Relaxed structures: Ge3Si7

One point defect at a time was put into Ge3Si7: Si vacancy (site 3 of 4); Ge vacancy (site 2 of 2). The perfect cell has 40 atoms. Its lattice was held, and the atoms relaxed.

Ge3Si7 (C2), relaxed in PBE (GPAW):
{"group": "C2", "cell": {"a": 12.417, "b": 5.556, "c": 8.777, "beta": 134.91}, "sites": [["Ge", "2b", 0, 0.4004, 0.5], ["Ge", "4c", 0.0988, 0.9001, 0.8999], ["Si", "2a", 0, 0.6392, 0], ["Si", "4c", 0.1049, 0.1498, 0.4036], ["Si", "4c", 0.1999, 0.4, 0.301], ["Si", "4c", 0.2018, 0.6553, 0.7987]]}

Ge3Si7 (C2), relaxed in LDA (CP2K):
{"group": "C2", "cell": {"a": 12.172, "b": 5.444, "c": 8.607, "beta": 134.99}, "sites": [["Ge", "2b", 0, 0.4004, 0.5], ["Ge", "4c", 0.0991, 0.9, 0.8999], ["Si", "2a", 0, 0.6422, 0], ["Si", "4c", 0.1035, 0.15, 0.4026], ["Si", "4c", 0.1999, 0.3998, 0.3008], ["Si", "4c", 0.2013, 0.6539, 0.7991]]}

A neutral Si vacancy (site 3 of 4) in Ge3Si7 (C2), 40-atom cell, relaxed in PBE (GPAW):
{"group": "C2", "cell": {"a": 17.553, "b": 11.111, "c": 12.417, "beta": 134.91}, "sites": [["Ge", "4c", 0.0464, 0.8198, 0.4168], ["Ge", "4c", 0.0489, 0.0479, 0.8999], ["Ge", "4c", 0.0494, 0.5532, 0.8976], ["Ge", "4c", 0.0498, 0.2977, 0.4016], ["Ge", "4c", 0.248, 0.5514, 0.4999], ["Ge", "4c", 0.2494, 0.2964, 0.9972], ["Si", "2a", 0, 0.1793, 0], ["Si", "2a", 0, 0.6804, 0], ["Si", "2b", 0, 0.4301, 0.5], ["Si", "4c", 0.097, 0.679, 0.7906], ["Si", "4c", 0.0992, 0.1653, 0.7925], ["Si", "4c", 0.1001, 0.4215, 0.2981], ["Si", "4c", 0.1016, 0.9208, 0.3034], ["Si", "4c", 0.1451, 0.0381, 0.6907], ["Si", "4c", 0.15, 0.5515, 0.6993], ["Si", "4c", 0.1502, 0.2997, 0.1987], ["Si", "4c", 0.1516, 0.7983, 0.2023], ["Si", "4c", 0.1977, 0.6802, 0.6021], ["Si", "4c", 0.2004, 0.17, 0.6044], ["Si", "4c", 0.2023, 0.9247, 0.1064], ["Si", "4c", 0.2023, 0.4246, 0.1039]]}

A neutral Si vacancy (site 3 of 4) in Ge3Si7 (C2), 40-atom cell, relaxed in LDA (CP2K):
{"group": "C2", "cell": {"a": 17.214, "b": 10.887, "c": 12.172, "beta": 134.99}, "sites": [["Ge", "4c", 0.048, 0.8247, 0.4173], ["Ge", "4c", 0.0486, 0.0476, 0.8994], ["Ge", "4c", 0.0498, 0.5542, 0.8972], ["Ge", "4c", 0.0498, 0.2969, 0.4014], ["Ge", "4c", 0.247, 0.5525, 0.4994], ["Ge", "4c", 0.2482, 0.2954, 0.9954], ["Si", "2a", 0, 0.1777, 0], ["Si", "2a", 0, 0.6792, 0], ["Si", "2b", 0, 0.4286, 0.5], ["Si", "4c", 0.096, 0.6822, 0.7897], ["Si", "4c", 0.0983, 0.1631, 0.7904], ["Si", "4c", 0.0993, 0.4223, 0.2982], ["Si", "4c", 0.1031, 0.9219, 0.3037], ["Si", "4c", 0.1402, 0.031, 0.6836], ["Si", "4c", 0.1492, 0.5529, 0.6988], ["Si", "4c", 0.1496, 0.3004, 0.1981], ["Si", "4c", 0.1528, 0.7975, 0.2026], ["Si", "4c", 0.1966, 0.6822, 0.6005], ["Si", "4c", 0.1992, 0.1679, 0.6034], ["Si", "4c", 0.202, 0.4244, 0.1021], ["Si", "4c", 0.2025, 0.9251, 0.1055]]}

A neutral Ge vacancy (site 2 of 2) in Ge3Si7 (C2), 40-atom cell, relaxed in PBE (GPAW):
{"group": "C2", "cell": {"a": 17.553, "b": 11.111, "c": 12.417, "beta": 134.91}, "sites": [["Ge", "2a", 0, 0.0451, 0], ["Ge", "2a", 0, 0.5515, 0], ["Ge", "2b", 0, 0.7996, 0.5], ["Ge", "4c", 0.1876, 0.5331, 0.5883], ["Ge", "4c", 0.1908, 0.067, 0.5985], ["Ge", "4c", 0.2018, 0.299, 0.1029], ["Ge", "4c", 0.2028, 0.8012, 0.097], ["Si", "4c", 0.0298, 0.3943, 0.3833], ["Si", "4c", 0.0459, 0.1757, 0.8978], ["Si", "4c", 0.0489, 0.6734, 0.8937], ["Si", "4c", 0.0497, 0.9288, 0.3982], ["Si", "4c", 0.0947, 0.0578, 0.7945], ["Si", "4c", 0.0994, 0.7999, 0.3019], ["Si", "4c", 0.0996, 0.5434, 0.8008], ["Si", "4c", 0.1038, 0.299, 0.3002], ["Si", "4c", 0.124, 0.2047, 0.6875], ["Si", "4c", 0.1476, 0.6671, 0.6991], ["Si", "4c", 0.1518, 0.9183, 0.2035], ["Si", "4c", 0.1551, 0.4306, 0.2056], ["Si", "4c", 0.2455, 0.9349, 0.9903], ["Si", "4c", 0.2463, 0.6738, 0.4988]]}

A neutral Ge vacancy (site 2 of 2) in Ge3Si7 (C2), 40-atom cell, relaxed in LDA (CP2K):
{"group": "C2", "cell": {"a": 17.214, "b": 10.887, "c": 12.172, "beta": 134.99}, "sites": [["Ge", "2a", 0, 0.045, 0], ["Ge", "2a", 0, 0.5516, 0], ["Ge", "2b", 0, 0.7997, 0.5], ["Ge", "4c", 0.1872, 0.5324, 0.5887], ["Ge", "4c", 0.1905, 0.0678, 0.5985], ["Ge", "4c", 0.2018, 0.299, 0.1036], ["Ge", "4c", 0.203, 0.8012, 0.0969], ["Si", "4c", 0.0297, 0.3915, 0.3859], ["Si", "4c", 0.0462, 0.1759, 0.8991], ["Si", "4c", 0.0494, 0.6731, 0.8948], ["Si", "4c", 0.0501, 0.9291, 0.3995], ["Si", "4c", 0.0948, 0.0589, 0.7939], ["Si", "4c", 0.099, 0.5425, 0.7996], ["Si", "4c", 0.0995, 0.8, 0.3018], ["Si", "4c", 0.1043, 0.2992, 0.3007], ["Si", "4c", 0.1227, 0.2077, 0.685], ["Si", "4c", 0.1476, 0.6675, 0.6986], ["Si", "4c", 0.152, 0.9187, 0.2027], ["Si", "4c", 0.1556, 0.4319, 0.2057], ["Si", "4c", 0.2454, 0.9339, 0.9897], ["Si", "4c", 0.2459, 0.6718, 0.4987]]}
